Relaxed structures: NbReS4

In NbReS4, every S atom was replaced by Se or Te. Each began in the structure of NbReS4, and the atoms and the lattice relaxed within its symmetry.

NbReS4 (P-6m2), spin-polarized, unstable to distortion according to a learned potential, relaxed in rev-vdW-DF2 (VASP):
{"group": "P-6m2", "cell": {"a": 3.283, "c": 11.8}, "sites": [["Nb", "1a", 0, 0, 0], ["Re", "1d", "1/3", "2/3", 0.5], ["S", "2g", 0, 0, 0.3747], ["S", "2h", "1/3", "2/3", 0.1338]]}

NbReSe4 (P-6m2), unstable to distortion according to a learned potential, relaxed in rev-vdW-DF2 (VASP):
{"group": "P-6m2", "cell": {"a": 3.414, "c": 12.469}, "sites": [["Nb", "1a", 0, 0, 0], ["Re", "1d", "1/3", "2/3", 0.5], ["Se", "2g", 0, 0, 0.3726], ["Se", "2h", "1/3", "2/3", 0.1357]]}

NbReTe4 (P-6m2), unstable to distortion according to a learned potential, relaxed in r2SCAN+rVV10 (VASP):
{"group": "P-6m2", "cell": {"a": 3.674, "c": 13.657}, "sites": [["Nb", "1a", 0, 0, 0], ["Re", "1d", "1/3", "2/3", 0.5], ["Te", "2g", 0, 0, 0.3779], ["Te", "2h", "1/3", "2/3", 0.1339]]}

NbReSe4 (P-6m2), held on the lattice of NbReS4, relaxed in rev-vdW-DF2 (VASP):
{"group": "P-6m2", "cell": {"a": 3.283, "c": 11.801}, "sites": [["Nb", "1a", 0, 0, 0], ["Re", "1d", "1/3", "2/3", 0.5], ["Se", "2g", 0, 0, 0.3599], ["Se", "2h", "1/3", "2/3", 0.1454]]}
